Relaxed structures: ZrS3

In a sheet of ZrS3, a fraction x of the Zr atoms was replaced by Hf. Every composition used one cell of 8 atoms with 2 of these sites, and the atoms and the in-plane lattice relaxed.

A sheet of ZrS3, relaxed in rev-vdW-DF2 (CP2K):
8
Lattice="3.6156 0 0 0 5.1554 0 0 0 18.9443" pbc="T T F"
S 0.904 0.803 6.523
S 0.904 2.895 6.523
Zr 2.712 1.849 8.092
S 2.712 4.427 8.979
S 0.904 1.849 9.965
Zr 0.904 4.427 10.852
S 2.712 0.317 12.421
S 2.712 3.381 12.421

A sheet of HfZrS6, relaxed in r2SCAN (VASP):
8
Lattice="3.6222 0 0 0 5.1584 0 0 0 18.9053" pbc="T T F"
S 0.906 0.82 6.5
S 0.906 2.881 6.5
Zr 2.717 1.85 8.077
S 2.717 4.429 8.995
S 0.906 1.85 9.949
Hf 0.906 4.429 10.836
S 2.717 0.306 12.381
S 2.717 3.394 12.381

A sheet of HfZrS6, relaxed in PBEsol (GPAW):
8
Lattice="3.5849 0 0 0 5.0526 0 0 0 18.9053" pbc="T T F"
S 0.896 0.77 6.522
S 0.896 2.854 6.522
Zr 2.689 1.812 8.076
S 2.689 4.338 8.979
S 0.896 1.812 9.948
Hf 0.896 4.338 10.831
S 2.689 0.334 12.371
S 2.689 3.29 12.371

A sheet of HfZrS6, relaxed in LDA (Quantum ESPRESSO):
8
Lattice="3.5541 0 0 0 4.9895 0 0 0 18.9053" pbc="T T F"
S 0.889 0.75 6.539
S 0.889 2.829 6.539
Zr 2.666 1.79 8.086
S 2.666 4.284 8.992
S 0.889 1.79 9.953
Hf 0.889 4.284 10.826
S 2.666 0.338 12.343
S 2.666 3.241 12.343

A sheet of HfZrS6, relaxed in SCAN (VASP):
8
Lattice="3.6101 0 0 0 5.1421 0 0 0 18.9053" pbc="T T F"
S 0.903 0.812 6.501
S 0.903 2.877 6.501
Zr 2.708 1.844 8.079
S 2.708 4.415 9.002
S 0.903 1.844 9.953
Hf 0.903 4.415 10.838
S 2.708 0.309 12.374
S 2.708 3.379 12.374

A sheet of HfZrS6, relaxed in rev-vdW-DF2 (CP2K):
8
Lattice="3.5911 0 0 0 5.1326 0 0 0 18.9053" pbc="T T F"
S 0.898 0.794 6.505
S 0.898 2.887 6.505
Zr 2.693 1.841 8.078
S 2.693 4.407 8.981
S 0.898 1.841 9.957
Hf 0.898 4.407 10.833
S 2.693 0.326 12.381
S 2.693 3.356 12.381

A sheet of HfS3, relaxed in r2SCAN (VASP):
8
Lattice="3.5979 0 0 0 5.1337 0 0 0 18.8974" pbc="T T F"
S 0.899 0.806 6.523
S 0.899 2.876 6.523
Hf 2.698 1.841 8.073
S 2.698 4.408 8.977
S 0.899 1.841 9.92
Hf 0.899 4.408 10.824
S 2.698 0.309 12.375
S 2.698 3.373 12.375
